Relaxed structures: In3GaAlAs5

One point defect at a time was put into In3GaAlAs5: In-on-As antisite (next to 3 Al and 1 In); As vacancy (next to 1 Al and 3 In). The perfect cell has 30 atoms. Its lattice was held, and the atoms relaxed.

In3GaAlAs5 (Cm), relaxed in r2SCAN (VASP):
{"group": "Cm", "cell": {"a": 7.268, "b": 4.196, "c": 17.339, "beta": 98.03}, "sites": [["Al", "2a", 0.2493, 0.5, 0.2476], ["As", "2a", 0.1029, 0.5, 0.8089], ["As", "2a", 0.1995, 0, 0.599], ["As", "2a", 0.2967, 0.5, 0.3901], ["As", "2a", 0.4018, 0, 0.2052], ["As", "2a", 0.4984, 0.5, 0.9952], ["Ga", "2a", 0.4508, 0.5, 0.8526], ["In", "2a", 0.0515, 0.5, 0.6548], ["In", "2a", 0.1487, 0, 0.4459], ["In", "2a", 0.3503, 0, 0.0508]]}

In3GaAlAs5 (Cm), relaxed in PBEsol (VASP):
{"group": "Cm", "cell": {"a": 7.255, "b": 4.188, "c": 17.293, "beta": 98.04}, "sites": [["Al", "2a", 0.2507, 0, 0.7528], ["As", "2a", 0.0019, 0, 0.0051], ["As", "2a", 0.0981, 0.5, 0.7949], ["As", "2a", 0.2032, 0, 0.6097], ["As", "2a", 0.3005, 0.5, 0.4009], ["As", "2a", 0.3968, 0, 0.1909], ["Ga", "2a", 0.0493, 0, 0.1482], ["In", "2a", 0.1499, 0.5, 0.9492], ["In", "2a", 0.3512, 0.5, 0.5538], ["In", "2a", 0.4483, 0, 0.3445]]}

A neutral In-on-As antisite (next to 3 Al and 1 In) in In3GaAlAs5 (Cm), 30-atom cell, spin-polarized, relaxed in PBEsol (VASP) (doubtful):
30
Lattice="0 7.2547 0 6.2827 3.6273 0 -2.0942 -1.2091 -17.1228" pbc="T T T"
As 0.002 2.416 -17.024
As 4.187 2.421 -17.024
As 2.081 6.038 -17.019
Ga -0.001 2.417 -14.565
Ga 4.187 2.417 -14.565
Ga 2.1 6.049 -14.562
As -0.005 4.834 -13.866
As 4.19 4.841 -13.857
As 2.099 8.462 -13.857
In 2.091 1.207 -11.218
In -0.002 4.835 -11.234
In 4.185 4.835 -11.218
As 2.087 3.626 -10.273
As -0.005 7.249 -10.273
As 4.19 7.256 -10.273
In 4.194 7.258 -7.652
In 2.081 3.627 -7.65
In -0.007 7.243 -7.65
As -0.005 2.406 -6.688
As 4.175 2.42 -6.688
As 2.097 6.047 -6.691
Al 0.021 2.272 -4.222
Al 4.072 2.509 -4.222
Al 2.235 6.127 -4.234
In -0.002 4.835 -3.639
As 4.198 4.851 -3.492
As 2.112 8.465 -3.492
In 2.092 1.208 -0.862
In 4.187 4.835 -0.862
In -0.008 4.832 -0.811

A neutral As vacancy (next to 1 Al and 3 In) in In3GaAlAs5 (Cm), 30-atom cell, spin-polarized, relaxed in r2SCAN (VASP):
29
Lattice="0 7.2677 0 6.294 3.6339 0 -2.098 -1.2113 -17.1692" pbc="T T T"
As 0.001 2.417 -17.119
As 4.191 2.426 -17.119
As 2.108 6.062 -17.104
Ga 0.003 2.421 -14.634
Ga 4.196 2.426 -14.634
Ga 2.111 6.064 -14.619
As 2.102 1.225 -13.856
As -0.001 4.845 -13.883
As 4.209 4.841 -13.856
In 0.009 4.85 -11.205
In 4.193 4.86 -11.168
In 2.109 8.469 -11.168
As 2.094 3.656 -10.209
As 0.017 7.253 -10.209
As 4.198 7.269 -10.189
In 2.015 4.044 -7.535
In 0.314 6.991 -7.535
In 3.869 7.079 -7.502
As 0.008 2.362 -6.825
As 4.147 2.46 -6.825
Al 0.013 2.418 -4.397
Al 4.198 2.436 -4.397
Al 2.112 6.064 -4.189
As 0.008 4.85 -3.617
As 4.206 4.854 -3.594
As 2.11 8.483 -3.594
In 0.01 4.851 -0.918
In 4.188 4.856 -0.904
In 2.103 8.467 -0.904

A neutral As vacancy (next to 1 Al and 3 In) in In3GaAlAs5 (Cm), 30-atom cell, spin-polarized, relaxed in PBEsol (VASP):
29
Lattice="0 7.2547 0 6.2827 3.6273 0 -2.0942 -1.2091 -17.1228" pbc="T T T"
As -0.003 2.402 -17.079
As 4.173 2.424 -17.079
As 2.105 6.052 -17.058
Ga 0.003 2.415 -14.594
Ga 4.187 2.423 -14.594
Ga 2.106 6.052 -14.572
As 2.097 1.223 -13.809
As -0.003 4.835 -13.839
As 4.202 4.832 -13.809
In 0.011 4.843 -11.166
In 4.179 4.854 -11.126
In 2.105 8.447 -11.126
As 2.088 3.648 -10.158
As 0.014 7.239 -10.158
As 4.19 7.256 -10.136
In 2.026 4.053 -7.487
In 0.334 6.983 -7.487
In 3.847 7.057 -7.454
As 0.01 2.367 -6.818
As 4.149 2.453 -6.818
Al 0.015 2.416 -4.381
Al 4.194 2.432 -4.381
Al 2.108 6.054 -4.294
As 0.015 4.845 -3.616
As 4.194 4.851 -3.598
As 2.109 8.461 -3.598
In 0.012 4.844 -0.928
In 4.167 4.851 -0.917
In 2.096 8.438 -0.917
